Relaxed structures: WO3

A uniaxial stress strained WO3 along [110]. Positive strain is tensile. The atoms and the rest of the lattice relaxed, so that the only stress is the imposed one.

WO3 (P4/ncc), -3% uniaxial strain along [110], relaxed in r2SCAN (our DFT code):
{"group": "Ccce", "origin": 2, "cell": {"a": 7.162, "b": 7.285, "c": 8.04}, "sites": [["O", "8e", 0.1904, 0.25, 0.25], ["O", "8f", 0, 0.0612, 0.75], ["O", "8h", 0.25, 0, 0.0062], ["W", "8h", 0.25, 0, 0.2906]]}

WO3 (P4/ncc), -3% uniaxial strain along [110], relaxed in HSE06 (our DFT code):
{"group": "Ccce", "origin": 2, "cell": {"a": 7.205, "b": 7.306, "c": 8.056}, "sites": [["O", "8e", 0.1985, 0.25, 0.25], ["O", "8f", 0, 0.0526, 0.75], ["O", "8h", 0.25, 0, 0.0039], ["W", "8h", 0.25, 0, 0.2903]]}

WO3 (P4/ncc), -3% uniaxial strain along [110], relaxed in AM05 (SIESTA):
{"group": "Ccce", "origin": 2, "cell": {"a": 7.207, "b": 7.318, "c": 7.945}, "sites": [["O", "8e", 0.1881, 0.25, 0.25], ["O", "8f", 0, 0.0636, 0.75], ["O", "8h", 0.25, 0, 0.008], ["W", "8h", 0.25, 0, 0.2868]]}

WO3 (P4/ncc), -1.5% uniaxial strain along [110], relaxed in r2SCAN (our DFT code):
{"group": "Ccce", "origin": 2, "cell": {"a": 7.272, "b": 7.331, "c": 7.982}, "sites": [["O", "8e", 0.1968, 0.25, 0.25], ["O", "8f", 0, 0.0538, 0.75], ["O", "8h", 0.25, 0, 0.0056], ["W", "8h", 0.25, 0, 0.2881]]}

WO3 (P4/ncc), -1.5% uniaxial strain along [110], relaxed in HSE06 (our DFT code):
{"group": "Ccce", "origin": 2, "cell": {"a": 7.316, "b": 7.361, "c": 7.998}, "sites": [["O", "8e", 0.2077, 0.25, 0.25], ["O", "8f", 0, 0.0427, 0.75], ["O", "8h", 0.25, 0, 0.0035], ["W", "8h", 0.25, 0, 0.288]]}

WO3 (P4/ncc), -1.5% uniaxial strain along [110], relaxed in AM05 (SIESTA):
{"group": "Ccce", "origin": 2, "cell": {"a": 7.318, "b": 7.366, "c": 7.915}, "sites": [["O", "8e", 0.1955, 0.25, 0.25], ["O", "8f", 0, 0.0551, 0.75], ["O", "8h", 0.25, 0, 0.0073], ["W", "8h", 0.25, 0, 0.2848]]}

WO3 (P4/ncc), +1.5% uniaxial strain along [110], relaxed in r2SCAN (our DFT code):
{"group": "Ccce", "origin": 2, "cell": {"a": 7.444, "b": 7.494, "c": 7.914}, "sites": [["O", "8e", 0.219, 0.25, 0.25], ["O", "8f", 0, 0.0312, 0.75], ["O", "8h", 0.25, 0, 0.4961], ["W", "8h", 0.25, 0, 0.2161]]}

WO3 (P4/ncc), +1.5% uniaxial strain along [110], relaxed in AM05 (SIESTA):
{"group": "Ccce", "origin": 2, "cell": {"a": 7.513, "b": 7.541, "c": 7.855}, "sites": [["O", "8e", 0.2269, 0.25, 0.25], ["O", "8f", 0, 0.0232, 0.75], ["O", "8h", 0.25, 0, 0.4943], ["W", "8h", 0.25, 0, 0.2194]]}

WO3 (P4/ncc), +3% uniaxial strain along [110], relaxed in r2SCAN (our DFT code) (doubtful):
{"group": "Ccce", "origin": 2, "cell": {"a": 7.505, "b": 7.605, "c": 7.884}, "sites": [["O", "8e", 0.2491, 0.25, 0.75], ["O", "8f", 0, 0.0009, 0.25], ["O", "8h", 0.25, 0, 0.4969], ["W", "8h", 0.25, 0, 0.2181]]}

WO3 (P4/ncc), +3% uniaxial strain along [110], relaxed in HSE06 (our DFT code):
{"group": "Ccce", "origin": 2, "cell": {"a": 7.482, "b": 7.651, "c": 7.866}, "sites": [["O", "8e", 0.2499, 0.25, 0.25], ["O", "8f", 0, 0.0001, 0.75], ["O", "8h", 0.25, 0, 0.4987], ["W", "8h", 0.25, 0, 0.2189]]}

WO3 (P4/ncc), +3% uniaxial strain along [110], relaxed in AM05 (SIESTA):
{"group": "Ccce", "origin": 2, "cell": {"a": 7.551, "b": 7.652, "c": 7.823}, "sites": [["O", "8e", 0.2498, 0.25, 0.25], ["O", "8f", 0, 0.0002, 0.75], ["O", "8h", 0.25, 0, 0.4953], ["W", "8h", 0.25, 0, 0.2218]]}

WO3 (P4/ncc), +3% uniaxial strain along [110], other dimensions held, relaxed in r2SCAN (our DFT code):
{"group": "Ccce", "origin": 2, "cell": {"a": 7.383, "b": 7.605, "c": 7.947}, "sites": [["O", "8e", 0.2245, 0.25, 0.25], ["O", "8f", 0, 0.0263, 0.75], ["O", "8h", 0.25, 0, 0.4967], ["W", "8h", 0.25, 0, 0.2157]]}

WO3 (P4/ncc), +3% uniaxial strain along [110], other dimensions held, relaxed in AM05 (SIESTA):
{"group": "Ccce", "origin": 2, "cell": {"a": 7.429, "b": 7.652, "c": 7.879}, "sites": [["O", "8e", 0.2301, 0.25, 0.25], ["O", "8f", 0, 0.0208, 0.75], ["O", "8h", 0.25, 0, 0.4946], ["W", "8h", 0.25, 0, 0.2188]]}
